Relaxed structures: Cs2ZrBr6

In Cs2ZrBr6, every Zr atom was replaced by Ti, Sn or Hf. Each began in the structure of Cs2ZrBr6, and the atoms and the lattice relaxed within its symmetry.

Cs2ZrBr6 (Fm-3m), relaxed in SCAN (VASP):
{"group": "Fm-3m", "cell": {"a": 10.914}, "sites": [["Br", "24e", 0, 0, 0.2415], ["Cs", "8c", 0.25, 0.25, 0.25], ["Zr", "4a", 0, 0, 0]]}

Cs2ZrBr6 (Fm-3m), relaxed in MS-PBEl (VASP):
{"group": "Fm-3m", "cell": {"a": 11.518}, "sites": [["Br", "24e", 0, 0, 0.2302], ["Cs", "8c", 0.25, 0.25, 0.25], ["Zr", "4a", 0, 0, 0]]}

Cs2ZrBr6 (Fm-3m), relaxed in optB88-vdW (CP2K):
{"group": "Fm-3m", "cell": {"a": 10.868}, "sites": [["Br", "24e", 0, 0, 0.2442], ["Cs", "8c", 0.25, 0.25, 0.25], ["Zr", "4a", 0, 0, 0]]}

Cs2TiBr6 (Fm-3m), relaxed in r2SCAN (our DFT code):
{"group": "Fm-3m", "cell": {"a": 10.823}, "sites": [["Br", "24e", 0, 0, 0.2332], ["Cs", "8c", 0.25, 0.25, 0.25], ["Ti", "4a", 0, 0, 0]]}

Cs2TiBr6 (Fm-3m), relaxed in SCAN (VASP):
{"group": "Fm-3m", "cell": {"a": 10.746}, "sites": [["Br", "24e", 0, 0, 0.2344], ["Cs", "8c", 0.25, 0.25, 0.25], ["Ti", "4a", 0, 0, 0]]}

Cs2TiBr6 (Fm-3m), relaxed in MS-PBEl (VASP):
{"group": "Fm-3m", "cell": {"a": 11.331}, "sites": [["Br", "24e", 0, 0, 0.224], ["Cs", "8c", 0.25, 0.25, 0.25], ["Ti", "4a", 0, 0, 0]]}

Cs2TiBr6 (Fm-3m), relaxed in optB88-vdW (CP2K):
{"group": "Fm-3m", "cell": {"a": 10.705}, "sites": [["Br", "24e", 0, 0, 0.2374], ["Cs", "8c", 0.25, 0.25, 0.25], ["Ti", "4a", 0, 0, 0]]}

Cs2SnBr6 (Fm-3m), relaxed in SCAN (VASP):
{"group": "Fm-3m", "cell": {"a": 10.902}, "sites": [["Br", "24e", 0, 0, 0.2407], ["Cs", "8c", 0.25, 0.25, 0.25], ["Sn", "4a", 0, 0, 0]]}

Cs2SnBr6 (Fm-3m), relaxed in MS-PBEl (VASP):
{"group": "Fm-3m", "cell": {"a": 11.491}, "sites": [["Br", "24e", 0, 0, 0.2302], ["Cs", "8c", 0.25, 0.25, 0.25], ["Sn", "4a", 0, 0, 0]]}

Cs2SnBr6 (Fm-3m), relaxed in HSE06 (VASP):
{"group": "Fm-3m", "cell": {"a": 11.143}, "sites": [["Br", "24e", 0, 0, 0.235], ["Cs", "8c", 0.25, 0.25, 0.25], ["Sn", "4a", 0, 0, 0]]}

Cs2HfBr6 (Fm-3m), relaxed in SCAN (VASP):
{"group": "Fm-3m", "cell": {"a": 10.888}, "sites": [["Br", "24e", 0, 0, 0.2391], ["Cs", "8c", 0.25, 0.25, 0.25], ["Hf", "4a", 0, 0, 0]]}

Cs2HfBr6 (Fm-3m), relaxed in MS-PBEl (VASP):
{"group": "Fm-3m", "cell": {"a": 11.487}, "sites": [["Br", "24e", 0, 0, 0.2284], ["Cs", "8c", 0.25, 0.25, 0.25], ["Hf", "4a", 0, 0, 0]]}

Cs2HfBr6 (Fm-3m), relaxed in optB88-vdW (CP2K):
{"group": "Fm-3m", "cell": {"a": 10.841}, "sites": [["Br", "24e", 0, 0, 0.2423], ["Cs", "8c", 0.25, 0.25, 0.25], ["Hf", "4a", 0, 0, 0]]}

Cs2TiBr6 (Fm-3m), held on the lattice of Cs2ZrBr6, relaxed in r2SCAN (our DFT code):
{"group": "Fm-3m", "cell": {"a": 10.991}, "sites": [["Br", "24e", 0, 0, 0.23], ["Cs", "8c", 0.25, 0.25, 0.25], ["Ti", "4a", 0, 0, 0]]}

Cs2TiBr6 (Fm-3m), held on the lattice of Cs2ZrBr6, relaxed in PBEsol (our DFT code):
{"group": "Fm-3m", "cell": {"a": 10.796}, "sites": [["Br", "24e", 0, 0, 0.2323], ["Cs", "8c", 0.25, 0.25, 0.25], ["Ti", "4a", 0, 0, 0]]}

Cs2TiBr6 (Fm-3m), held on the lattice of Cs2ZrBr6, relaxed in SCAN (VASP):
{"group": "Fm-3m", "cell": {"a": 10.912}, "sites": [["Br", "24e", 0, 0, 0.2312], ["Cs", "8c", 0.25, 0.25, 0.25], ["Ti", "4a", 0, 0, 0]]}

Cs2TiBr6 (Fm-3m), held on the lattice of Cs2ZrBr6, relaxed in MS-PBEl (VASP):
{"group": "Fm-3m", "cell": {"a": 11.524}, "sites": [["Br", "24e", 0, 0, 0.2205], ["Cs", "8c", 0.25, 0.25, 0.25], ["Ti", "4a", 0, 0, 0]]}

Cs2TiBr6 (Fm-3m), held on the lattice of Cs2ZrBr6, relaxed in HSE06 (VASP):
{"group": "Fm-3m", "cell": {"a": 11.144}, "sites": [["Br", "24e", 0, 0, 0.2255], ["Cs", "8c", 0.25, 0.25, 0.25], ["Ti", "4a", 0, 0, 0]]}

Cs2TiBr6 (Fm-3m), held on the lattice of Cs2ZrBr6, relaxed in optB88-vdW (CP2K):
{"group": "Fm-3m", "cell": {"a": 10.867}, "sites": [["Br", "24e", 0, 0, 0.2343], ["Cs", "8c", 0.25, 0.25, 0.25], ["Ti", "4a", 0, 0, 0]]}
